Relaxed structures: YCuO2

Biaxial strain was applied to YCuO2 in the (0001) plane. Positive strain is tensile. The atoms and the rest of the lattice relaxed, so that the only stress is the imposed one.

YCuO2 (P63/mmc), relaxed in BLYP (Quantum ESPRESSO):
{"group": "P6_3/mmc", "cell": {"a": 3.592, "c": 11.559}, "sites": [["Cu", "2c", "1/3", "2/3", 0.25], ["O", "4f", "1/3", "2/3", 0.0899], ["Y", "2a", 0, 0, 0]]}

YCuO2 (P63/mmc), -1% biaxial strain in the (0001) plane, relaxed in r2SCAN (our DFT code):
{"group": "P6_3/mmc", "cell": {"a": 3.498, "c": 11.404}, "sites": [["Cu", "2c", "1/3", "2/3", 0.25], ["O", "4f", "1/3", "2/3", 0.0913], ["Y", "2a", 0, 0, 0]]}

YCuO2 (P63/mmc), -1% biaxial strain in the (0001) plane, relaxed in PBEsol (our DFT code):
{"group": "P6_3/mmc", "cell": {"a": 3.48, "c": 11.328}, "sites": [["Cu", "2c", "1/3", "2/3", 0.25], ["O", "4f", "1/3", "2/3", 0.091], ["Y", "2a", 0, 0, 0]]}

YCuO2 (P63/mmc), -1% biaxial strain in the (0001) plane, relaxed in BLYP (Quantum ESPRESSO):
{"group": "P6_3/mmc", "cell": {"a": 3.556, "c": 11.629}, "sites": [["Cu", "2c", "1/3", "2/3", 0.25], ["O", "4f", "1/3", "2/3", 0.0907], ["Y", "2a", 0, 0, 0]]}

YCuO2 (P63/mmc), -1% biaxial strain in the (0001) plane, relaxed in r2SCAN+rVV10 (our DFT code):
{"group": "P6_3/mmc", "cell": {"a": 3.485, "c": 11.386}, "sites": [["Cu", "2c", "1/3", "2/3", 0.25], ["O", "4f", "1/3", "2/3", 0.0914], ["Y", "2a", 0, 0, 0]]}

YCuO2 (P63/mmc), -1% biaxial strain in the (0001) plane, relaxed in TM (VASP):
{"group": "P6_3/mmc", "cell": {"a": 3.486, "c": 11.489}, "sites": [["Cu", "2c", "1/3", "2/3", 0.25], ["O", "4f", "1/3", "2/3", 0.091], ["Y", "2a", 0, 0, 0]]}

YCuO2 (P63/mmc), -1% biaxial strain in the (0001) plane, relaxed in AM05 (SIESTA):
{"group": "P6_3/mmc", "cell": {"a": 3.487, "c": 11.423}, "sites": [["Cu", "2c", "1/3", "2/3", 0.25], ["O", "4f", "1/3", "2/3", 0.0906], ["Y", "2a", 0, 0, 0]]}

YCuO2 (P63/mmc), -0.5% biaxial strain in the (0001) plane, relaxed in r2SCAN (our DFT code):
{"group": "P6_3/mmc", "cell": {"a": 3.515, "c": 11.367}, "sites": [["Cu", "2c", "1/3", "2/3", 0.25], ["O", "4f", "1/3", "2/3", 0.0909], ["Y", "2a", 0, 0, 0]]}

YCuO2 (P63/mmc), -0.5% biaxial strain in the (0001) plane, relaxed in PBEsol (our DFT code):
{"group": "P6_3/mmc", "cell": {"a": 3.497, "c": 11.29}, "sites": [["Cu", "2c", "1/3", "2/3", 0.25], ["O", "4f", "1/3", "2/3", 0.0905], ["Y", "2a", 0, 0, 0]]}

YCuO2 (P63/mmc), -0.5% biaxial strain in the (0001) plane, relaxed in BLYP (Quantum ESPRESSO):
{"group": "P6_3/mmc", "cell": {"a": 3.574, "c": 11.594}, "sites": [["Cu", "2c", "1/3", "2/3", 0.25], ["O", "4f", "1/3", "2/3", 0.0903], ["Y", "2a", 0, 0, 0]]}

YCuO2 (P63/mmc), -0.5% biaxial strain in the (0001) plane, relaxed in r2SCAN+rVV10 (our DFT code):
{"group": "P6_3/mmc", "cell": {"a": 3.502, "c": 11.348}, "sites": [["Cu", "2c", "1/3", "2/3", 0.25], ["O", "4f", "1/3", "2/3", 0.091], ["Y", "2a", 0, 0, 0]]}

YCuO2 (P63/mmc), -0.5% biaxial strain in the (0001) plane, relaxed in TM (VASP):
{"group": "P6_3/mmc", "cell": {"a": 3.504, "c": 11.454}, "sites": [["Cu", "2c", "1/3", "2/3", 0.25], ["O", "4f", "1/3", "2/3", 0.0906], ["Y", "2a", 0, 0, 0]]}

YCuO2 (P63/mmc), -0.5% biaxial strain in the (0001) plane, relaxed in AM05 (SIESTA):
{"group": "P6_3/mmc", "cell": {"a": 3.504, "c": 11.386}, "sites": [["Cu", "2c", "1/3", "2/3", 0.25], ["O", "4f", "1/3", "2/3", 0.0902], ["Y", "2a", 0, 0, 0]]}

YCuO2 (P63/mmc), +0.5% biaxial strain in the (0001) plane, relaxed in r2SCAN (our DFT code):
{"group": "P6_3/mmc", "cell": {"a": 3.551, "c": 11.293}, "sites": [["Cu", "2c", "1/3", "2/3", 0.25], ["O", "4f", "1/3", "2/3", 0.09], ["Y", "2a", 0, 0, 0]]}

YCuO2 (P63/mmc), +0.5% biaxial strain in the (0001) plane, relaxed in PBEsol (our DFT code):
{"group": "P6_3/mmc", "cell": {"a": 3.532, "c": 11.216}, "sites": [["Cu", "2c", "1/3", "2/3", 0.25], ["O", "4f", "1/3", "2/3", 0.0896], ["Y", "2a", 0, 0, 0]]}

YCuO2 (P63/mmc), +0.5% biaxial strain in the (0001) plane, relaxed in BLYP (Quantum ESPRESSO):
{"group": "P6_3/mmc", "cell": {"a": 3.61, "c": 11.524}, "sites": [["Cu", "2c", "1/3", "2/3", 0.25], ["O", "4f", "1/3", "2/3", 0.0894], ["Y", "2a", 0, 0, 0]]}

YCuO2 (P63/mmc), +0.5% biaxial strain in the (0001) plane, relaxed in r2SCAN+rVV10 (our DFT code):
{"group": "P6_3/mmc", "cell": {"a": 3.538, "c": 11.274}, "sites": [["Cu", "2c", "1/3", "2/3", 0.25], ["O", "4f", "1/3", "2/3", 0.09], ["Y", "2a", 0, 0, 0]]}

YCuO2 (P63/mmc), +0.5% biaxial strain in the (0001) plane, relaxed in TM (VASP):
{"group": "P6_3/mmc", "cell": {"a": 3.539, "c": 11.376}, "sites": [["Cu", "2c", "1/3", "2/3", 0.25], ["O", "4f", "1/3", "2/3", 0.0896], ["Y", "2a", 0, 0, 0]]}

YCuO2 (P63/mmc), +0.5% biaxial strain in the (0001) plane, relaxed in AM05 (SIESTA):
{"group": "P6_3/mmc", "cell": {"a": 3.54, "c": 11.314}, "sites": [["Cu", "2c", "1/3", "2/3", 0.25], ["O", "4f", "1/3", "2/3", 0.0893], ["Y", "2a", 0, 0, 0]]}

YCuO2 (P63/mmc), +1% biaxial strain in the (0001) plane, relaxed in r2SCAN (our DFT code):
{"group": "P6_3/mmc", "cell": {"a": 3.568, "c": 11.257}, "sites": [["Cu", "2c", "1/3", "2/3", 0.25], ["O", "4f", "1/3", "2/3", 0.0895], ["Y", "2a", 0, 0, 0]]}

YCuO2 (P63/mmc), +1% biaxial strain in the (0001) plane, relaxed in PBEsol (our DFT code):
{"group": "P6_3/mmc", "cell": {"a": 3.55, "c": 11.179}, "sites": [["Cu", "2c", "1/3", "2/3", 0.25], ["O", "4f", "1/3", "2/3", 0.0891], ["Y", "2a", 0, 0, 0]]}

YCuO2 (P63/mmc), +1% biaxial strain in the (0001) plane, relaxed in BLYP (Quantum ESPRESSO):
{"group": "P6_3/mmc", "cell": {"a": 3.628, "c": 11.489}, "sites": [["Cu", "2c", "1/3", "2/3", 0.25], ["O", "4f", "1/3", "2/3", 0.089], ["Y", "2a", 0, 0, 0]]}

YCuO2 (P63/mmc), +1% biaxial strain in the (0001) plane, relaxed in r2SCAN+rVV10 (our DFT code):
{"group": "P6_3/mmc", "cell": {"a": 3.555, "c": 11.237}, "sites": [["Cu", "2c", "1/3", "2/3", 0.25], ["O", "4f", "1/3", "2/3", 0.0896], ["Y", "2a", 0, 0, 0]]}

YCuO2 (P63/mmc), +1% biaxial strain in the (0001) plane, relaxed in TM (VASP):
{"group": "P6_3/mmc", "cell": {"a": 3.557, "c": 11.323}, "sites": [["Cu", "2c", "1/3", "2/3", 0.25], ["O", "4f", "1/3", "2/3", 0.089], ["Y", "2a", 0, 0, 0]]}

YCuO2 (P63/mmc), +1% biaxial strain in the (0001) plane, relaxed in AM05 (SIESTA):
{"group": "P6_3/mmc", "cell": {"a": 3.557, "c": 11.277}, "sites": [["Cu", "2c", "1/3", "2/3", 0.25], ["O", "4f", "1/3", "2/3", 0.0888], ["Y", "2a", 0, 0, 0]]}

YCuO2 (P63/mmc), +1% biaxial strain in the (0001) plane, other dimensions held, relaxed in r2SCAN (our DFT code):
{"group": "P6_3/mmc", "cell": {"a": 3.568, "c": 11.33}, "sites": [["Cu", "2c", "1/3", "2/3", 0.25], ["O", "4f", "1/3", "2/3", 0.0899], ["Y", "2a", 0, 0, 0]]}

YCuO2 (P63/mmc), +1% biaxial strain in the (0001) plane, other dimensions held, relaxed in PBEsol (our DFT code):
{"group": "P6_3/mmc", "cell": {"a": 3.55, "c": 11.253}, "sites": [["Cu", "2c", "1/3", "2/3", 0.25], ["O", "4f", "1/3", "2/3", 0.0896], ["Y", "2a", 0, 0, 0]]}

YCuO2 (P63/mmc), +1% biaxial strain in the (0001) plane, other dimensions held, relaxed in BLYP (Quantum ESPRESSO):
{"group": "P6_3/mmc", "cell": {"a": 3.628, "c": 11.559}, "sites": [["Cu", "2c", "1/3", "2/3", 0.25], ["O", "4f", "1/3", "2/3", 0.0894], ["Y", "2a", 0, 0, 0]]}

YCuO2 (P63/mmc), +1% biaxial strain in the (0001) plane, other dimensions held, relaxed in r2SCAN+rVV10 (our DFT code):
{"group": "P6_3/mmc", "cell": {"a": 3.555, "c": 11.311}, "sites": [["Cu", "2c", "1/3", "2/3", 0.25], ["O", "4f", "1/3", "2/3", 0.09], ["Y", "2a", 0, 0, 0]]}

YCuO2 (P63/mmc), +1% biaxial strain in the (0001) plane, other dimensions held, relaxed in TM (VASP):
{"group": "P6_3/mmc", "cell": {"a": 3.557, "c": 11.415}, "sites": [["Cu", "2c", "1/3", "2/3", 0.25], ["O", "4f", "1/3", "2/3", 0.0895], ["Y", "2a", 0, 0, 0]]}

YCuO2 (P63/mmc), +1% biaxial strain in the (0001) plane, other dimensions held, relaxed in AM05 (SIESTA):
{"group": "P6_3/mmc", "cell": {"a": 3.557, "c": 11.35}, "sites": [["Cu", "2c", "1/3", "2/3", 0.25], ["O", "4f", "1/3", "2/3", 0.0892], ["Y", "2a", 0, 0, 0]]}
